Relaxed structures: Sr3Ta2O7

In Sr3Ta2O7, one Ta atom in 4 was replaced by V, Nb or Bi. All runs used one cell of 24 atoms, in which the atoms and the lattice relaxed.

Sr3Ta2O7 (I4/mmm), relaxed in HSE06:
{"group": "I4/mmm", "cell": {"a": 4.009, "c": 20.717}, "sites": [["O", "2b", 0, 0, 0.5], ["O", "4e", 0, 0, 0.3032], ["O", "8g", 0, 0.5, 0.0971], ["Sr", "2a", 0, 0, 0], ["Sr", "4e", 0, 0, 0.1868], ["Ta", "4e", 0, 0, 0.4026]]}

V substituting for Ta in Sr3Ta2O7 (I4/mmm), 1 in 4, spin-polarized, relaxed in r2SCAN:
24
Lattice="-4.0062 -4.0062 0 4.0072 -4.0072 0 2.0036 -2.0036 10.3049" pbc="T T T"
O 2.004 -6.01 0.048
O 2.004 -2.004 0.035
O -0.005 -6.015 2.02
Ta 2.004 -6.01 1.984
O -2.008 -4.012 2.02
O 2.009 -4.001 2.02
O 0.006 -1.998 2.02
Ta 2.004 -2.004 2.036
Sr 4.007 -4.007 3.832
Sr 0 -4.007 3.882
O 2.004 -6.01 4.019
O 2.004 -2.004 4.028
O 0 -4.007 6.212
O 4.007 -4.007 6.259
Sr 2.004 -6.01 6.512
Sr 2.004 -2.004 6.528
O 1.963 -8.014 8.333
O 0 -6.051 8.333
O 4.008 -5.97 8.333
V 0 -4.007 8.29
O 2.045 -4.007 8.333
Ta 4.007 -4.007 8.26
Sr 2.004 -6.01 10.162
Sr 2.004 -2.004 10.162

V substituting for Ta in Sr3Ta2O7 (I4/mmm), 1 in 4, spin-polarized, relaxed in PBEsol:
24
Lattice="-3.9755 -3.9755 0 3.9769 -3.9769 0 1.9885 -1.9885 10.2398" pbc="T T T"
O 1.989 -5.965 0.009
O 1.988 -1.988 0.021
O -0.003 -5.967 2.003
Ta 1.989 -5.965 1.966
O -1.991 -3.98 2.003
O 1.992 -3.972 2.003
O 0.005 -1.985 2.003
Ta 1.988 -1.988 2.027
Sr 3.977 -3.977 3.816
Sr 0.001 -3.976 3.877
O 1.989 -5.965 4.011
O 1.988 -1.988 4.03
O 0.001 -3.976 6.208
O 3.977 -3.977 6.207
Sr 1.989 -5.965 6.469
Sr 1.988 -1.988 6.487
V 0.001 -3.976 8.242
Ta 3.977 -3.977 8.213
O 1.98 -7.953 8.27
O 0.001 -5.974 8.27
O 3.977 -5.955 8.27
O 1.999 -3.976 8.27
Sr 1.989 -5.965 10.1
Sr 1.988 -1.988 10.099

V substituting for Ta in Sr3Ta2O7 (I4/mmm), 1 in 4, spin-polarized, relaxed in HSE06:
24
Lattice="-4.0182 -4.0182 0 4.0194 -4.0194 0 2.0097 -2.0097 10.2753" pbc="T T T"
O 2.01 -2.01 0.048
O 2.01 -6.028 0.079
O -0.006 -6.035 2.028
Ta 2.01 -6.028 1.992
O -2.016 -4.025 2.028
O 2.017 -4.012 2.028
O 0.007 -2.003 2.028
Ta 2.01 -2.01 2.04
Sr 0.001 -4.019 3.85
Sr 4.019 -4.019 3.794
O 2.01 -6.028 4.003
O 2.01 -2.01 4.006
O 0.001 -4.019 6.157
O 4.019 -4.019 6.242
Sr 2.01 -6.028 6.489
Sr 2.01 -2.01 6.506
Ta 4.019 -4.019 8.22
O 1.949 -8.038 8.313
O 0 -6.09 8.313
O 4.02 -5.967 8.313
V 0.001 -4.019 8.254
O 2.072 -4.019 8.313
Sr 2.01 -6.028 10.13
Sr 2.01 -2.01 10.13

Nb substituting for Ta in Sr3Ta2O7 (I4/mmm), 1 in 4, relaxed in r2SCAN:
24
Lattice="-4.018 -4.018 0 4.018 -4.018 0 2.009 -2.009 10.3786" pbc="T T T"
O 2.009 -6.027 0.033
O 2.009 -2.009 0.014
O -0.002 -6.028 2.021
Ta 2.009 -6.027 2.022
O -2.01 -4.02 2.021
O 2.01 -4.016 2.021
O 0.002 -2.008 2.021
Ta 2.009 -2.009 2.03
Sr 0 -4.018 3.878
Sr 4.018 -4.018 3.876
O 2.009 -6.027 4.077
O 2.009 -2.009 4.074
O 0 -4.018 6.26
O 4.018 -4.018 6.29
Sr 2.009 -6.027 6.513
Sr 2.009 -2.009 6.515
Ta 4.018 -4.018 8.35
O 1.99 -8.036 8.372
O 0 -6.046 8.372
O 4.018 -6.008 8.372
Nb 0 -4.018 8.359
O 2.028 -4.018 8.372
Sr 2.009 -6.027 10.341
Sr 2.009 -2.009 10.342

Nb substituting for Ta in Sr3Ta2O7 (I4/mmm), 1 in 4, relaxed in PBEsol:
24
Lattice="-4.0033 -4.0033 0 4.0034 -4.0034 0 2.0017 -2.0017 10.3082" pbc="T T T"
O 2.002 -6.005 0.025
O 2.002 -2.002 0.011
O -0.002 -6.006 2.012
Ta 2.002 -6.005 2.015
O -2.003 -4.005 2.012
O 2.003 -4.002 2.012
O 0.002 -2 2.012
Ta 2.002 -2.002 2.023
Sr 4.003 -4.003 3.848
Sr 0 -4.003 3.851
O 2.002 -6.005 4.064
O 2.002 -2.002 4.063
O 0 -4.003 6.214
O 4.003 -4.003 6.236
Sr 2.002 -6.005 6.47
Sr 2.002 -2.002 6.472
O 1.988 -8.007 8.309
O 0 -6.019 8.309
O 4.004 -5.991 8.309
Nb 0 -4.003 8.296
O 2.015 -4.003 8.309
Ta 4.003 -4.003 8.288
Sr 2.002 -6.005 10.271
Sr 2.002 -2.002 10.271

Nb substituting for Ta in Sr3Ta2O7 (I4/mmm), 1 in 4, relaxed in HSE06:
24
Lattice="-4.0092 -4.0092 0 4.0094 -4.0094 0 2.0047 -2.0047 10.3637" pbc="T T T"
O 2.005 -6.014 0.035
O 2.005 -2.005 0.018
O -0.003 -6.015 2.02
Ta 2.005 -6.014 2.015
O -2.006 -4.012 2.02
O 2.006 -4.006 2.02
O 0.003 -2.003 2.02
Ta 2.005 -2.005 2.026
Sr 0 -4.009 3.882
Sr 4.009 -4.009 3.876
O 2.005 -6.014 4.066
O 2.005 -2.005 4.063
O 0 -4.009 6.253
O 4.009 -4.009 6.281
Sr 2.005 -6.014 6.499
Sr 2.005 -2.005 6.502
Ta 4.009 -4.009 8.34
O 1.988 -8.019 8.36
O 0 -6.031 8.36
O 4.01 -5.998 8.36
Nb 0 -4.009 8.353
O 2.021 -4.009 8.36
Sr 2.005 -6.014 10.32
Sr 2.005 -2.005 10.32

Bi substituting for Ta in Sr3Ta2O7 (I4/mmm), 1 in 4, relaxed in r2SCAN:
24
Lattice="-4.079 -4.0932 -0.0066 4.1011 -4.1153 0.006 2.0658 -2.057 10.5415" pbc="T T T"
O 1.808 -2.036 0.028
Sr -0.024 -4.085 0.075
Sr 0.032 -0.093 0.107
O -1.655 -2.079 0.171
O 0.032 -6.167 1.859
O 2.069 -4.119 2.049
Ta 2.082 -6.166 2.109
O -2.041 -4.111 2.09
Ta 2.043 -2.074 2.07
O 0.028 -2.043 2.32
Sr 0.012 -4.195 3.792
Sr 0.022 -8.106 3.873
O -1.796 -6.216 4.052
O 1.864 -6.158 4.096
O -0.056 -4.308 6.162
O 0.232 -8.213 6.456
Sr 1.915 -6.069 6.521
Sr -2.014 -5.975 6.479
O 2.19 -3.527 8.303
Bi -0.01 -4.053 8.429
O 3.44 -5.966 8.495
Ta 4.079 -4.105 8.48
O 0.522 -6.298 8.596
O 1.844 -8.794 8.736

Bi substituting for Ta in Sr3Ta2O7 (I4/mmm), 1 in 4, relaxed in PBEsol:
24
Lattice="-4.0663 -4.0847 -0.0129 4.0873 -4.1057 0.0089 2.0709 -2.0478 10.4708" pbc="T T T"
O 1.772 -2.051 0.032
Sr -0.018 -4.062 0.071
Sr 0.05 -0.106 0.098
O -1.597 -2.06 0.166
O 0.037 -6.154 1.82
Ta 2.08 -6.151 2.097
O -2.031 -4.102 2.058
O 2.065 -4.11 2.051
Ta 2.04 -2.071 2.059
O 0.033 -2.037 2.341
Sr 0.028 -8.066 3.841
Sr 0.008 -4.205 3.76
O -1.751 -6.195 4.024
O 1.83 -6.163 4.073
O -0.047 -4.358 6.114
O 0.277 -8.166 6.402
Sr -2.009 -5.935 6.425
Sr 1.871 -6.049 6.479
O 2.19 -3.499 8.222
O 3.415 -5.943 8.412
Ta 4.071 -4.087 8.416
Bi -0.012 -4.033 8.368
O 0.524 -6.274 8.578
O 1.844 -8.781 8.691

Bi substituting for Ta in Sr3Ta2O7 (I4/mmm), 1 in 4, relaxed in HSE06:
24
Lattice="-4.0773 -4.1058 -0.0122 4.0983 -4.1269 0.0072 2.0733 -2.0571 10.5004" pbc="T T T"
O 1.775 -2.05 0.029
Sr -0.02 -4.086 0.061
Sr 0.045 -0.097 0.106
O -1.619 -2.071 0.18
O 0.03 -6.184 1.819
Ta 2.085 -6.183 2.101
O -2.042 -4.119 2.076
O 2.072 -4.13 2.058
Ta 2.041 -2.081 2.067
O 0.038 -2.051 2.345
Sr 0.023 -8.115 3.85
Sr 0.008 -4.224 3.776
O -1.756 -6.227 4.029
O 1.832 -6.183 4.073
O -0.062 -4.339 6.154
O 0.268 -8.223 6.432
Sr 1.893 -6.097 6.491
Sr -2.008 -5.971 6.451
O 2.194 -3.543 8.252
O 3.453 -5.98 8.417
Bi 0.005 -4.057 8.391
Ta 4.084 -4.114 8.446
O 0.51 -6.307 8.558
O 1.834 -8.806 8.72
